Computed properties of AuPb (P21/m)

This crystal was modelled from AuSn (P21/m) by replacing Sn by Pb.

How was it computed?
Structure relaxed by PBEsol in the program VASP. Also run on that structure: the hybrid HSE06 (VASP). Relaxed separately: r2SCAN (GPAW) and rMS-RPBEl (VASP).

Computing times, on virtual CPUs of a shared AMD EPYC server
Method | k-points | One run
PBEsol (VASP) | 8×9×7 | not given
r2SCAN (GPAW) | 8×9×7 | 4.7 min on 8 CPUs
rMS-RPBEl (VASP) | 8×9×7 | not given
HSE06 (VASP) | 8×8×6 | not given
One run is the wall time to compute the 4-atom cell from scratch, at fixed geometry with those k-points, plus any analysis of its bands, orbitals and charges, which differs between methods. HSE06 (VASP) takes its exact exchange from every second k-point along each axis.

The cell's proportions changed by 33% as it relaxed. The relaxed crystal lies within 0.1 Å of the higher symmetry Cmcm. In a test of crystals so near a higher symmetry, about one in twenty had stopped over 1 meV per atom short of its minimum. The Fermi velocity is from interpolated bands, which at times puts it 10 to 20% too low. HSE06 tends to make a metal's bands too wide and its moments too large, so a GGA is often nearer to measurement. rMS-RPBEl is a regularised meta-GGA “made simple”, meant for molecules on metals. The density of states is a broadened average over interpolated bands, and can be 20% or more from the value at the Fermi level itself.

Where are the atoms?
data_AuPb
_symmetry_space_group_name_H-M 'P21/m'
_symmetry_Int_Tables_number 11
_cell_length_a 3.95
_cell_length_b 4.28
_cell_length_c 5.871
_cell_angle_alpha 90
_cell_angle_beta 109.1
_cell_angle_gamma 90
loop_
_atom_site_label
_atom_site_fract_x
_atom_site_fract_y
_atom_site_fract_z
Pb1 0.6488 0.25 0.2914
Au1 0.0938 0.75 0.1718

What does the calculation predict?
Formation energy (eV/atom): PBEsol gives −0.079, r2SCAN gives −0.124, rMS-RPBEl gives −0.086
Volume per atom (Å³): PBEsol gives 23.45, r2SCAN gives 24.28, rMS-RPBEl gives 23.96
Density of states at E_F (states/eV per atom): PBEsol gives 0.41, HSE06 gives 0.37, r2SCAN gives 0.40, rMS-RPBEl gives 0.41
Highest phonon at Γ (cm⁻¹): PBEsol gives 109
Mean Fermi velocity (10⁵ m/s): PBEsol gives 9.7, HSE06 gives 11.4, r2SCAN gives 10.1, rMS-RPBEl gives 9.7

It has no band gap in PBEsol. It has none in HSE06 either. Local-orbital WC in the program SIESTA has no result, as it relaxes the crystal to another structure. The machine-learned potential SevenNet-l3i5 has no result, as it relaxes the crystal to another structure.

What is known of its stability?
At 0 K, PBEsol finds no imaginary vibration at the zone centre.